Crystal record: NiGaAs (F-43m)

NiGaAs was derived from NiSiAs (F-43m; itself made from NiSi2 by substitution) by replacing Si by Ga.

VASP relaxed the cell in LDA, with PBE PAW potentials (Ni, Ga_d, As), a 500 eV cutoff, Gaussian smearing of 0.1 eV. A copy was also relaxed with the machine-learned potential SevenNet-0, r2SCAN (our DFT code) and PBEsol (GPAW).

Computing times, on virtual CPUs of a shared Intel Xeon (Granite Rapids) server
Method | k-points | One run
LDA (VASP) | 13×13×13 | not given
PBEsol (GPAW) | 13×13×13 | 74 s on 1 CPU
r2SCAN (our DFT code) | 13×13×13 | not given
SevenNet-0 | n/a | under 1 s on 1 CPU
One run is the wall time to compute the 3-atom cell from scratch, at fixed geometry with those k-points, plus any analysis of its bands, orbitals and charges, which differs between methods.

The density of states is a broadened average over interpolated bands, and can be 20% or more from the value at the Fermi level itself. The properties listed below are for a state with no moment on Ni. The Fermi velocity is from interpolated bands, which at times puts it 10 to 20% too low.

{"space_group": "F-43m (No. 216)", "abc_angstrom": [5.619, 5.619, 5.619], "angles": [90, 90, 90], "sites": [["Ga", "4d", 0.25, 0.25, 0.75], ["Ni", "4a", 0, 0, 0], ["As", "4c", 0.25, 0.25, 0.25]]}

At 0 K, LDA finds no imaginary vibration at the zone centre.

Property | Method and value
Formation energy (eV/atom) | LDA gives −0.327, SevenNet-0 gives −0.286, r2SCAN gives −0.279
Volume per atom (Å³) | LDA gives 14.78, SevenNet-0 gives 15.92, r2SCAN gives 15.28, PBEsol gives 15.22
Bulk modulus (GPa) | SevenNet-0 gives 105
Density of states at E_F (states/eV per atom) | LDA gives 0.32, r2SCAN gives 0.31, PBEsol gives 0.33
Shear modulus (GPa) | SevenNet-0 gives 7
Debye temperature from elasticity (K) | SevenNet-0 gives 137
Highest phonon at Γ (cm⁻¹) | LDA gives 205, SevenNet-0 gives 191
Mean Fermi velocity (10⁵ m/s) | LDA gives 7.2, r2SCAN gives 7.0, PBEsol gives 6.9

It has no band gap in LDA. Local-orbital PBE in the program CP2K disagrees on the Debye temperature from elasticity, giving 278 K.